Relaxed structures: Pb3Sn2SeTe4

In Pb3Sn2SeTe4, every Pb atom was replaced by Ge or Cd. Each began in the structure of Pb3Sn2SeTe4, and the atoms and the lattice relaxed within its symmetry.

Ge3Sn2SeTe4 (Cm), relaxed in r2SCAN (VASP):
{"group": "Cm", "cell": {"a": 7.879, "b": 4.255, "c": 17.519, "beta": 96.28}, "sites": [["Ge", "2a", 0.2654, 0, 0.8829], ["Ge", "2a", 0.3618, 0.5, 0.6881], ["Ge", "2a", 0.4688, 0, 0.5168], ["Se", "2a", 0.233, 0, 0.6083], ["Sn", "2a", 0.0942, 0, 0.3093], ["Sn", "2a", 0.1884, 0.5, 0.0897], ["Te", "2a", 0.0167, 0, 0.9861], ["Te", "2a", 0.117, 0.5, 0.7913], ["Te", "2a", 0.3288, 0.5, 0.4229], ["Te", "2a", 0.4259, 0, 0.2046]]}

Ge3Sn2SeTe4 (Cm), relaxed in PBEsol (VASP) (doubtful: it relaxed to a cell whose proportions differ from the given one's by over 8%):
{"group": "Cm", "cell": {"a": 7.456, "b": 4.222, "c": 17.448, "beta": 97.66}, "sites": [["Ge", "2a", 0.2786, 0, 0.8832], ["Ge", "2a", 0.3722, 0.5, 0.6889], ["Ge", "2a", 0.4854, 0, 0.5205], ["Se", "2a", 0.2205, 0, 0.6066], ["Sn", "2a", 0.1005, 0, 0.3122], ["Sn", "2a", 0.1936, 0.5, 0.0906], ["Te", "2a", 0.0055, 0, 0.9818], ["Te", "2a", 0.1065, 0.5, 0.7887], ["Te", "2a", 0.3218, 0.5, 0.4245], ["Te", "2a", 0.4154, 0, 0.203]]}

Cd3Sn2SeTe4 (R3m), unstable to distortion according to a learned potential, relaxed in PBEsol (VASP) (doubtful: it relaxed to a cell whose proportions differ from the given one's by over 8%):
{"group": "R3m", "cell": {"a": 4.28, "c": 52.132}, "sites": [["Cd", "3a", 0, 0, 0.2954], ["Cd", "3a", 0, 0, 0.5063], ["Cd", "3a", 0, 0, 0.8971], ["Se", "3a", 0, 0, 0.2006], ["Sn", "3a", 0, 0, 0.1039], ["Sn", "3a", 0, 0, 0.6978], ["Te", "3a", 0, 0, 0.4007], ["Te", "3a", 0, 0, 0.597], ["Te", "3a", 0, 0, 0.8059], ["Te", "3a", 0, 0, 0.9955]]}

Cd3Sn2SeTe4 (Cm), held on the lattice of Pb3Sn2SeTe4, relaxed in r2SCAN (VASP):
{"group": "Cm", "cell": {"a": 7.834, "b": 4.523, "c": 18.653, "beta": 98.04}, "sites": [["Cd", "2a", 0.0573, 0, 0.7187], ["Cd", "2a", 0.3285, 0, 0.9122], ["Cd", "2a", 0.3676, 0, 0.5271], ["Se", "2a", 0.0538, 0, 0.5758], ["Sn", "2a", 0.0595, 0, 0.3104], ["Sn", "2a", 0.1946, 0.5, 0.1026], ["Te", "2a", 0.0246, 0, 0.9811], ["Te", "2a", 0.251, 0.5, 0.7837], ["Te", "2a", 0.2664, 0.5, 0.3981], ["Te", "2a", 0.3968, 0, 0.1904]]}

Cd3Sn2SeTe4 (Cm), held on the lattice of Pb3Sn2SeTe4, relaxed in PBEsol (VASP):
{"group": "Cm", "cell": {"a": 7.731, "b": 4.462, "c": 18.396, "beta": 98.03}, "sites": [["Cd", "2a", 0.0568, 0, 0.7186], ["Cd", "2a", 0.3199, 0, 0.9115], ["Cd", "2a", 0.3636, 0, 0.523], ["Se", "2a", 0.0508, 0, 0.5754], ["Sn", "2a", 0.0695, 0, 0.3071], ["Sn", "2a", 0.1964, 0.5, 0.1011], ["Te", "2a", 0.0179, 0, 0.9852], ["Te", "2a", 0.2527, 0.5, 0.7878], ["Te", "2a", 0.2751, 0.5, 0.398], ["Te", "2a", 0.3973, 0, 0.1922]]}
